Relaxed structures: HPbOBr

Films of HPbOBr with (100) faces were cut to different thicknesses. Each has the bulk's composition, and bare surfaces. Indices refer to the conventional cell of the ordered crystal (Pnma). The in-plane lattice was held at the bulk's, and all atoms relaxed.

HPbOBr (Pnma), relaxed in r2SCAN (VASP):
{"group": "Pnma", "cell": {"a": 7.432, "b": 4.105, "c": 10.079}, "sites": [["Br", "4c", 0.0573, 0.75, 0.6808], ["H", "4c", 0.201, 0.75, 0.1155], ["O", "4c", 0.1216, 0.75, 0.0391], ["Pb", "4c", 0.1954, 0.25, 0.9168]]}

HPbOBr (Pnma), relaxed in PBEsol (Quantum ESPRESSO):
{"group": "Pnma", "cell": {"a": 7.295, "b": 4.054, "c": 10.004}, "sites": [["Br", "4c", 0.057, 0.75, 0.6789], ["H", "4c", 0.2105, 0.75, 0.1148], ["O", "4c", 0.1242, 0.75, 0.0383], ["Pb", "4c", 0.1973, 0.25, 0.9144]]}

HPbOBr (Pnma), relaxed in LDA (CP2K):
{"group": "Pnma", "cell": {"a": 7.189, "b": 3.982, "c": 9.825}, "sites": [["Br", "4c", 0.0535, 0.75, 0.6794], ["H", "4c", 0.21, 0.75, 0.1179], ["O", "4c", 0.1244, 0.75, 0.0397], ["Pb", "4c", 0.1958, 0.25, 0.9145]]}

The (100) surface of HPbOBr (Pnma), 3.6 Å film, relaxed in r2SCAN (VASP):
8
Lattice="4.1039 0 0 0 10.0777 0 0 0 15.8208" pbc="T T F"
H 3.078 4.069 5.646
O 3.078 5.028 5.784
Pb 1.026 5.611 6.827
Br 1.026 2.962 7.851
Br 3.078 8.001 7.97
Pb 3.078 0.572 8.993
O 1.026 10.067 10.037
H 1.026 9.108 10.175

The (100) surface of HPbOBr (Pnma), 3.6 Å film, relaxed in PBEsol (Quantum ESPRESSO):
8
Lattice="4.053 0 0 0 10.0064 0 0 0 15.8208" pbc="T T F"
H 3.04 4.033 5.735
O 3.04 5.016 5.829
Pb 1.013 5.582 6.899
Br 1.013 2.914 7.858
Br 3.04 7.917 7.963
Pb 3.04 0.579 8.921
O 1.013 0.013 9.992
H 1.013 9.037 10.085

The (100) surface of HPbOBr (Pnma), 3.6 Å film, relaxed in LDA (CP2K):
8
Lattice="3.982 0 0 0 9.8255 0 0 0 15.8208" pbc="T T F"
H 2.986 3.977 5.783
O 2.986 4.953 5.875
Pb 0.995 5.502 6.913
Br 0.995 2.796 7.631
Br 2.986 7.709 8.19
Pb 2.986 0.589 8.908
O 0.995 0.041 9.946
H 0.995 8.889 10.038

The (100) surface of HPbOBr (Pnma), 7.3 Å film, relaxed in r2SCAN (VASP):
16
Lattice="4.1039 0 0 0 10.0777 0 0 0 19.467" pbc="T T F"
Br 3.078 8.344 6.633
O 3.078 4.982 6.847
H 3.078 4.032 7.031
Pb 1.026 5.912 7.632
Pb 3.078 0.757 8.247
H 1.026 8.926 8.305
O 1.026 9.712 8.88
Br 1.026 3.252 9.16
Br 3.078 6.826 10.307
O 3.078 0.366 10.587
H 3.078 1.152 11.162
Pb 1.026 9.32 11.22
Pb 3.078 4.166 11.835
H 1.026 6.046 12.436
O 1.026 5.095 12.62
Br 1.026 1.734 12.834

The (100) surface of HPbOBr (Pnma), 7.3 Å film, relaxed in PBEsol (Quantum ESPRESSO):
16
Lattice="4.053 0 0 0 10.0064 0 0 0 19.467" pbc="T T F"
Br 3.04 8.289 6.678
O 3.04 4.986 6.908
H 3.04 4.041 7.192
Pb 1.013 5.928 7.699
Pb 3.04 0.785 8.27
H 1.013 8.871 8.255
O 1.013 9.649 8.875
Br 1.013 3.23 9.147
Br 3.04 6.776 10.32
O 3.04 0.357 10.592
H 3.04 1.136 11.212
Pb 1.013 9.222 11.197
Pb 3.04 4.078 11.768
H 1.013 5.965 12.275
O 1.013 5.021 12.559
Br 1.013 1.717 12.789

The (100) surface of HPbOBr (Pnma), 7.3 Å film, relaxed in LDA (CP2K):
16
Lattice="3.982 0 0 0 9.8255 0 0 0 19.467" pbc="T T F"
Br 2.986 8.106 6.691
O 2.986 4.838 6.985
H 2.986 3.899 7.263
Pb 0.995 5.784 7.726
Pb 2.986 0.751 8.289
H 0.995 8.653 8.302
O 0.995 9.447 8.891
Br 0.995 3.136 9.204
Br 2.986 6.69 10.263
O 2.986 0.379 10.575
H 2.986 1.173 11.165
Pb 0.995 9.074 11.178
Pb 2.986 4.042 11.741
H 0.995 5.926 12.204
O 0.995 4.988 12.482
Br 0.995 1.719 12.776

The (100) surface of HPbOBr (Pnma), 10.9 Å film, relaxed in r2SCAN (VASP):
24
Lattice="4.1039 0 0 0 10.0777 0 0 0 23.1132" pbc="T T F"
Br 3.078 8.294 6.582
O 3.078 4.898 6.804
H 3.078 3.954 7.022
Pb 1.026 5.85 7.558
Pb 3.078 0.703 8.238
H 1.026 8.887 8.236
O 1.026 9.654 8.836
Br 1.026 3.228 9.196
Br 3.078 6.823 10.2
O 3.078 0.346 10.582
H 3.078 1.157 11.114
Pb 1.026 9.225 11.212
Pb 3.078 4.187 11.901
H 1.026 6.196 11.999
O 1.026 5.385 12.531
Br 1.026 1.784 12.914
Br 3.078 8.267 13.917
O 3.078 4.615 14.277
H 3.078 3.848 14.877
Pb 1.026 5.742 14.875
Pb 3.078 0.811 15.555
H 1.026 8.993 16.091
O 1.026 9.937 16.309
Br 1.026 3.255 16.532

The (100) surface of HPbOBr (Pnma), 10.9 Å film, relaxed in PBEsol (Quantum ESPRESSO):
24
Lattice="4.053 0 0 0 10.0064 0 0 0 23.1132" pbc="T T F"
Br 3.04 8.238 6.665
O 3.04 4.882 6.87
H 3.04 3.949 7.191
Pb 1.013 5.851 7.628
H 1.013 8.821 8.246
Pb 3.04 0.718 8.318
O 1.013 9.581 8.888
Br 1.013 3.212 9.224
Br 3.04 6.759 10.217
O 3.04 0.323 10.643
H 3.04 1.124 11.225
Pb 1.013 9.117 11.255
Pb 3.04 4.113 11.858
H 1.013 6.128 11.888
O 1.013 5.326 12.47
Br 1.013 1.756 12.896
Br 3.04 8.215 13.89
O 3.04 4.578 14.225
Pb 1.013 5.722 14.795
H 3.04 3.818 14.867
Pb 3.04 0.847 15.485
H 1.013 8.952 15.922
O 1.013 9.885 16.243
Br 1.013 3.235 16.448
